Relaxed structures: In4Sb3Bi

In In4Sb3Bi, every In atom was replaced by Al or Ga. Each began in the structure of In4Sb3Bi, and the atoms and the lattice relaxed within its symmetry.

Ga4Sb3Bi (Pmm2), held on the lattice of In4Sb3Bi, relaxed in PBEsol (VASP):
{"group": "Pmm2", "cell": {"a": 4.653, "b": 9.315, "c": 6.547}, "sites": [["Bi", "1d", 0.5, 0.5, 0.7499], ["Ga", "1a", 0, 0, 0.9971], ["Ga", "1b", 0, 0.5, 0.0104], ["Ga", "2h", 0.5, 0.2437, 0.4966], ["Sb", "1c", 0.5, 0, 0.7496], ["Sb", "2g", 0, 0.247, 0.2499]]}
